Computed properties of Hf5VC6 (C2/m)

This crystal was built from Hf5TaC6 (C2/m) by replacing Ta by V.

We optimised the atoms and lattice with plane-wave r2SCAN in VASP, keeping the symmetry. For comparison we relaxed it with PBEsol (Quantum ESPRESSO) and the machine-learned potential PET-OMAD-S.

Computing times, on virtual CPUs of a shared Intel Xeon server
Method | k-points | One run
r2SCAN (VASP) | 7×7×6 | not given
r2SCAN (GPAW) | 7×7×6 | 7.5 min on 8 CPUs
PBEsol (Quantum ESPRESSO) | 7×7×6 | not given
MVS (VASP) | 7×7×6 | not given
PET-OMAD-S | n/a | under 1 s on 1 CPU
PBEsol+DMFT (w2dynamics) | 8×6×8 | not given
One run is the wall time to compute the 12-atom cell from scratch, at fixed geometry with those k-points, plus any analysis of its bands, orbitals and charges, which differs between methods. DMFT's k-points and times are for primitive cells, which can have fewer atoms, and one run covers its bands and all the iterations of its loop.

The formation energy's elemental references include diamond-cubic C. The density of states is a broadened average over interpolated bands, and can be 20% or more from the value at the Fermi level itself.

data_Hf5VC6
_symmetry_space_group_name_H-M 'C2/m'
_symmetry_Int_Tables_number 12
_cell_length_a 5.586
_cell_length_b 9.679
_cell_length_c 5.587
_cell_angle_alpha 90
_cell_angle_beta 109.5
_cell_angle_gamma 90
loop_
_atom_site_label
_atom_site_fract_x
_atom_site_fract_y
_atom_site_fract_z
C1 0.7433 0 0.2548
C2 0.2566 0.1624 0.2567
Hf1 0 0 0
Hf2 0 0.3338 0
Hf3 0 0.1664 0.5
V1 0 0.5 0.5

At 0 K, PET-OMAD-S finds no imaginary vibration at the zone centre.

Property | Method and value
Formation energy (eV/atom) | r2SCAN gives −1.018, PBEsol gives −0.871, PET-OMAD-S gives −0.884
Volume per atom (Å³) | r2SCAN gives 11.87, PBEsol gives 11.68, PET-OMAD-S gives 11.65
Bulk modulus (GPa) | PET-OMAD-S gives 238
Density of states within 0.4 eV of E_F (states/eV per atom) | r2SCAN gives 0.25, PBEsol gives 0.27

It has no band gap in r2SCAN, and the states at the Fermi level are mainly V d and Hf d. Dynamical mean-field theory (PBEsol+DMFT in w2dynamics; U = 4.9 eV and J = 0.64 eV on V d) describes the paramagnet at 600 K. Such results depend on U and J. The paramagnet is a Fermi liquid. It has a mass enhancement of 1.1 and no large unscreened d moment.